Relaxed structures: BiFeO3

Biaxial strain was applied to BiFeO3 in the (0001) plane. Positive strain is tensile. The atoms and the rest of the lattice relaxed, so that the only stress is the imposed one.

BiFeO3 (R3c), -1% biaxial strain in the (0001) plane, spin-polarized, not the ground state, relaxed in PBEsol (VASP):
{"group": "R3c", "cell": {"a": 5.405, "c": 13.519}, "sites": [["Bi", "6a", 0, 0, 0.0093], ["Fe", "6a", 0, 0, 0.285], ["O", "18b", 0.0111, 0.4464, 0.0429]]}

BiFeO3 (R3c), -1% biaxial strain in the (0001) plane, spin-polarized, not the ground state, relaxed in PBE (SIESTA) (doubtful):
{"group": "R3c", "cell": {"a": 5.54, "c": 13.898}, "sites": [["Bi", "6a", 0, 0, 0.0094], ["Fe", "6a", 0, 0, 0.2838], ["O", "18b", 0.0108, 0.4399, 0.0433]]}

BiFeO3 (R3c), -0.5% biaxial strain in the (0001) plane, spin-polarized, not the ground state, relaxed in PBEsol (VASP):
{"group": "R3c", "cell": {"a": 5.432, "c": 13.446}, "sites": [["Bi", "6a", 0, 0, 0.4903], ["Fe", "6a", 0, 0, 0.2152], ["O", "18b", 0.112, 0.3448, 0.2905]]}

BiFeO3 (R3c), -0.5% biaxial strain in the (0001) plane, spin-polarized, not the ground state, relaxed in PBE (SIESTA) (doubtful):
{"group": "R3c", "cell": {"a": 5.568, "c": 13.823}, "sites": [["Bi", "6a", 0, 0, 0.0099], ["Fe", "6a", 0, 0, 0.2835], ["O", "18b", 0.0112, 0.4389, 0.0432]]}

BiFeO3 (R3c), +0.5% biaxial strain in the (0001) plane, spin-polarized, not the ground state, relaxed in PBEsol (VASP):
{"group": "R3c", "cell": {"a": 5.487, "c": 13.313}, "sites": [["Bi", "6a", 0, 0, 0.4898], ["Fe", "6a", 0, 0, 0.2158], ["O", "18b", 0.11, 0.3455, 0.2904]]}

BiFeO3 (R3c), +0.5% biaxial strain in the (0001) plane, spin-polarized, not the ground state, relaxed in PBE (SIESTA) (doubtful):
{"group": "R3c", "cell": {"a": 5.624, "c": 13.695}, "sites": [["Bi", "6a", 0, 0, 0.4897], ["Fe", "6a", 0, 0, 0.2168], ["O", "18b", 0.1035, 0.3454, 0.2901]]}

BiFeO3 (R3c), +1% biaxial strain in the (0001) plane, spin-polarized, not the ground state, relaxed in PBEsol (VASP):
{"group": "R3c", "cell": {"a": 5.514, "c": 13.249}, "sites": [["Bi", "6a", 0, 0, 0.4896], ["Fe", "6a", 0, 0, 0.216], ["O", "18b", 0.1089, 0.3458, 0.2904]]}

BiFeO3 (R3c), +1% biaxial strain in the (0001) plane, spin-polarized, not the ground state, relaxed in PBE (SIESTA) (doubtful):
{"group": "R3c", "cell": {"a": 5.652, "c": 13.65}, "sites": [["Bi", "6a", 0, 0, 0.4897], ["Fe", "6a", 0, 0, 0.2172], ["O", "18b", 0.1021, 0.3457, 0.29]]}

BiFeO3 (R3c), +1% biaxial strain in the (0001) plane, other dimensions held, spin-polarized, not the ground state, relaxed in PBEsol (VASP):
{"group": "R3c", "cell": {"a": 5.514, "c": 13.375}, "sites": [["Bi", "6a", 0, 0, 0.4911], ["Fe", "6a", 0, 0, 0.2158], ["O", "18b", 0.1095, 0.3459, 0.29]]}

BiFeO3 (R3c), +1% biaxial strain in the (0001) plane, other dimensions held, spin-polarized, not the ground state, relaxed in PBE (SIESTA) (doubtful):
{"group": "R3c", "cell": {"a": 5.652, "c": 13.76}, "sites": [["Bi", "6a", 0, 0, 0.491], ["Fe", "6a", 0, 0, 0.2182], ["O", "18b", 0.1008, 0.3462, 0.2892]]}
